Al5Pt4Mn (P4/mmm)

Al5Pt4Mn was built from Fe5Pt4Ni (P4/mmm; itself made from FePt by substitution) by replacing Ni by Mn, then replacing Fe by Al.

Method
The geometry is from PBEsol (our DFT code, 420 eV cutoff) under symmetry constraints. Values from the machine-learned potential MACE-MPA-0 follow a separate relaxation.

Computing times, on virtual CPUs of a shared AMD EPYC server
Method | k-points | One run
PBEsol (our DFT code) | 11×11×2 | 64 s on 1 CPU
r2SCAN (VASP) | 11×11×2 | not given
MACE-MPA-0 | n/a | under 1 s on 1 CPU
PBEsol+DMFT (w2dynamics) | 12×12×2 | not given
One run is the wall time to compute the 10-atom cell from scratch, at fixed geometry with those k-points, plus any analysis of its bands, orbitals and charges, which differs between methods. DMFT's k-points and times are for primitive cells, which can have fewer atoms, and one run covers its bands and all the iterations of its loop.

A machine-learned potential finds that this structure, once disturbed, distorts and gains at least 19 meV per atom. The formation energy's elemental references include antiferromagnetic fcc Mn. The spins were started parallel, and another order may lie lower.

Structure
The crystal is tetragonal (P4/mmm). Its primitive cell in JSON:
{"lattice_angstrom": [[0.0, 2.8472, 0.0], [0.0, 0.0, 2.8472], [17.2064, 0.0, 0.0]], "species": ["Al", "Al", "Al", "Al", "Al", "Mn", "Pt", "Pt", "Pt", "Pt"], "fractional": [[0.0, 0.0, 0.0], [0.0, 0.0, 0.2037], [0.0, 0.0, 0.4074], [0.0, 0.0, 0.5926], [0.0, 0.0, 0.7963], [0.5, 0.5, 0.5], [0.5, 0.5, 0.1013], [0.5, 0.5, 0.3046], [0.5, 0.5, 0.6954], [0.5, 0.5, 0.8987]]}

Properties
Formation energy (eV/atom): PBEsol gives −0.792, MACE-MPA-0 gives −0.826
Spin moment per atom (μB): PBEsol gives 0.19
Volume per atom (Å³): PBEsol gives 13.95, MACE-MPA-0 gives 14.24
Bulk modulus (GPa): PBEsol gives 187, MACE-MPA-0 gives 176

It has no band gap in PBEsol, and the states at the Fermi level are mainly Pt d and Mn d. The hybrid HSE06 in our DFT code has no result, as its electronic state failed the program's own checks. Dynamical mean-field theory (PBEsol+DMFT in w2dynamics; U = 6 eV and J = 0.76 eV on Mn d) describes the paramagnet at 600 K. Such results depend on U and J. The paramagnet is a bad metal, in which d electrons of Mn scatter too strongly to form quasiparticles, so it has no mass enhancement. It has unscreened d moments of up to 2.1 μB.

Stability
At 0 K, PBEsol finds no imaginary vibration at the zone centre, though MACE-MPA-0 finds it unstable, with imaginary vibration in a supercell of 40 atoms (down to 32i cm⁻¹).